Relaxed structures: BaPtSnGe2

In BaPtSnGe2, a fraction x of the Sn atoms was replaced by Sb. Every composition used one cell of 10 atoms with 2 of these sites, and the atoms and the lattice relaxed.

BaPtSnGe2 (Fmm2), relaxed in r2SCAN:
{"group": "Fmm2", "cell": {"a": 6.672, "b": 6.702, "c": 10.519}, "sites": [["Ba", "4a", 0, 0, 0.0002], ["Ge", "8b", 0.25, 0.25, 0.2547], ["Pt", "4a", 0, 0, 0.3454], ["Sn", "4a", 0, 0, 0.6031]]}

BaPtSnGe2 (Fmm2), relaxed in PBEsol:
{"group": "Fmm2", "cell": {"a": 6.606, "b": 6.635, "c": 10.452}, "sites": [["Ba", "4a", 0, 0, 0.0008], ["Ge", "8b", 0.25, 0.25, 0.2547], ["Pt", "4a", 0, 0, 0.346], ["Sn", "4a", 0, 0, 0.6018]]}

BaPtSnGe2 (Fmm2), relaxed in HSE06:
{"group": "Fmm2", "cell": {"a": 6.635, "b": 6.668, "c": 10.549}, "sites": [["Ba", "4a", 0, 0, 0.001], ["Ge", "8b", 0.25, 0.25, 0.2548], ["Pt", "4a", 0, 0, 0.3457], ["Sn", "4a", 0, 0, 0.6019]]}

BaPtSnGe2 (Fmm2), relaxed in HSE12s+SOC:
{"group": "Fmm2", "cell": {"a": 6.633, "b": 6.646, "c": 10.534}, "sites": [["Ba", "4a", 0, 0, 0.0014], ["Ge", "8b", 0.25, 0.25, 0.2547], ["Pt", "4a", 0, 0, 0.3455], ["Sn", "4a", 0, 0, 0.6018]]}

Ba2Pt2SnSbGe4 (Amm2), relaxed in PBEsol:
{"group": "Amm2", "cell": {"a": 6.65, "b": 6.651, "c": 10.387}, "sites": [["Ba", "2a", 0, 0, 0.9982], ["Ba", "2b", 0.5, 0, 0.4955], ["Ge", "8f", 0.2522, 0.2479, 0.7452], ["Pt", "2a", 0, 0, 0.6557], ["Pt", "2b", 0.5, 0, 0.1566], ["Sb", "2a", 0, 0, 0.3974], ["Sn", "2b", 0.5, 0, 0.8996]]}

Ba2Pt2SnSbGe4 (Amm2), relaxed in HSE06:
{"group": "Amm2", "cell": {"a": 6.679, "b": 6.673, "c": 10.495}, "sites": [["Ba", "2a", 0, 0, 0.9976], ["Ba", "2b", 0.5, 0, 0.4949], ["Ge", "8f", 0.2521, 0.2482, 0.7453], ["Pt", "2a", 0, 0, 0.6562], ["Pt", "2b", 0.5, 0, 0.1567], ["Sb", "2a", 0, 0, 0.3974], ["Sn", "2b", 0.5, 0, 0.8998]]}

Ba2Pt2SnSbGe4 (Amm2), relaxed in HSE12s+SOC:
{"group": "Amm2", "cell": {"a": 6.669, "b": 6.666, "c": 10.471}, "sites": [["Ba", "2a", 0, 0, 0.9975], ["Ba", "2b", 0.5, 0, 0.4947], ["Ge", "8f", 0.2522, 0.248, 0.7451], ["Pt", "2a", 0, 0, 0.6567], ["Pt", "2b", 0.5, 0, 0.1572], ["Sb", "2a", 0, 0, 0.3976], ["Sn", "2b", 0.5, 0, 0.8999]]}

BaPtSbGe2 (Fmm2), relaxed in r2SCAN:
{"group": "Fmm2", "cell": {"a": 6.725, "b": 6.734, "c": 10.463}, "sites": [["Ba", "4a", 0, 0, 0.0052], ["Ge", "8b", 0.25, 0.25, 0.2552], ["Pt", "4a", 0, 0, 0.3407], ["Sb", "4a", 0, 0, 0.6018]]}

BaPtSbGe2 (Fmm2), relaxed in PBEsol:
{"group": "Fmm2", "cell": {"a": 6.663, "b": 6.672, "c": 10.368}, "sites": [["Ba", "4a", 0, 0, 0.0058], ["Ge", "8b", 0.25, 0.25, 0.255], ["Pt", "4a", 0, 0, 0.3419], ["Sb", "4a", 0, 0, 0.6005]]}

BaPtSbGe2 (Fmm2), relaxed in HSE06:
{"group": "Fmm2", "cell": {"a": 6.691, "b": 6.701, "c": 10.454}, "sites": [["Ba", "4a", 0, 0, 0.006], ["Ge", "8b", 0.25, 0.25, 0.2546], ["Pt", "4a", 0, 0, 0.3416], ["Sb", "4a", 0, 0, 0.6012]]}
